Relaxed structures: MoSTe

In MoSTe, one Mo atom in 9 (site 1 of 3) was replaced by Sc or V. All runs used one cell of 27 atoms, in which the atoms and the lattice relaxed.

Sc substituting for Mo (site 1 of 3) in MoSTe (Cm), 1 in 9, relaxed in PBE+D3(BJ) (VASP):
27
Lattice="6.7363 -4.9584 0.2032 6.7363 4.9584 0.2032 -5.2916 0 8.4358" pbc="T T T"
Te 1.875 -1.653 0.71
Te 2.009 1.657 0.73
Te 8.745 -0.004 0.933
Te 5.059 3.306 1.504
Te 4.952 -3.309 1.585
Te 4.952 0.003 1.585
Mo 0.448 -1.653 3.025
Mo 0.469 1.666 3.029
Mo 7.206 -0.014 3.232
S 2.105 0.001 3.606
S 8.841 1.652 3.809
S 8.862 -1.653 3.859
S -0.919 0.016 4.117
S 5.817 1.637 4.32
S 5.867 -1.653 4.372
Mo 0.905 0.015 5.661
Mo 7.674 -1.653 5.944
Mo 7.641 1.638 5.864
Te 3.027 -1.653 6.246
Te -3.751 0.028 6.169
Te 2.985 1.625 6.372
S -0.445 -1.653 6.796
S -0.355 1.636 6.915
S 6.381 0.017 7.118
Sc 1.345 -1.653 8.482
Mo 1.375 -4.877 8.591
Mo 1.375 1.571 8.591

V substituting for Mo (site 1 of 3) in MoSTe (Cm), 1 in 9, relaxed in PBE+D3(BJ) (VASP):
27
Lattice="6.5795 -5.0112 0.163 6.5795 5.0112 0.163 -5.2144 0 8.3677" pbc="T T T"
Te 1.903 -1.67 0.712
Te 1.861 1.69 0.703
Te 8.441 -0.02 0.866
Te 4.909 -3.317 1.416
Te 4.909 -0.024 1.416
Te 4.868 3.341 1.447
Mo 0.425 -1.67 2.975
Mo 0.422 1.659 2.989
Mo 7.001 0.011 3.152
S 2.071 -0.004 3.577
S 8.641 -1.67 3.738
S 8.65 1.674 3.74
S -0.945 -0.007 4.076
S 5.634 -1.67 4.233
S 5.635 1.677 4.239
Mo 0.867 0.002 5.639
Mo 7.442 -1.67 5.802
Mo 7.446 1.668 5.802
Te -3.655 -0.002 6.11
Te 2.91 -1.67 6.305
Te 2.924 1.672 6.273
S -0.381 -1.67 6.843
S -0.426 1.67 6.806
S 6.153 0 6.969
V 1.301 -1.67 8.455
Mo 1.298 1.689 8.463
Mo 7.877 -0.019 8.627
